Computed properties of CoIr2Si6 (Immm)

This crystal was derived from CoNi2Si6 (Immm; itself made from NiSi2 by substitution) by replacing Ni by Ir.

Method
The geometry is from PBE (GPAW, 650 eV cutoff) under symmetry constraints. Values from the machine-learned potential PET-OMat-S follow a separate relaxation.

Computing times, on virtual CPUs of a shared server
Method | k-points | One run
PBE (GPAW) | 9×9×9 | 4.3 min on 8 CPUs
PET-OMat-S | n/a | under 1 s on 1 CPU
One run is the wall time to compute the 9-atom cell from scratch, at fixed geometry with those k-points, plus any analysis of its bands, orbitals and charges, which differs between methods.

The density of states is a broadened average over interpolated bands, and can be 20% or more from the value at the Fermi level itself. The properties listed below are for a state with no moment on Co.

Structure
The crystal is orthorhombic (Immm). Its primitive cell in JSON:
{"lattice_angstrom": [[-3.901, 0.0, 0.0], [0.0, 5.7665, 0.0], [1.9505, -2.8832, -5.886]], "species": ["Si", "Si", "Si", "Si", "Si", "Si", "Co", "Ir", "Ir"], "fractional": [[0.5, 0.2269, 0.0], [0.5, 0.7731, 0.0], [0.8397, 0.604, 0.6795], [0.8397, 0.0755, 0.6795], [0.1603, 0.9245, 0.3205], [0.1603, 0.396, 0.3205], [0.0, 0.0, 0.0], [0.3364, 0.3364, 0.6728], [0.6636, 0.6636, 0.3272]]}

Properties
Formation energy (eV/atom): PBE gives −0.462, PET-OMat-S gives −0.469
Volume per atom (Å³): PBE gives 14.71, PET-OMat-S gives 14.73
Bulk modulus (GPa): PET-OMat-S gives 162
Density of states at E_F (states/eV per atom): PBE gives 0.35

It has no band gap in PBE, and the states at the Fermi level are mainly Ir d, Co d and Si p.

Stability
At 0 K, PET-OMat-S finds no imaginary vibration in a supercell of 72 atoms.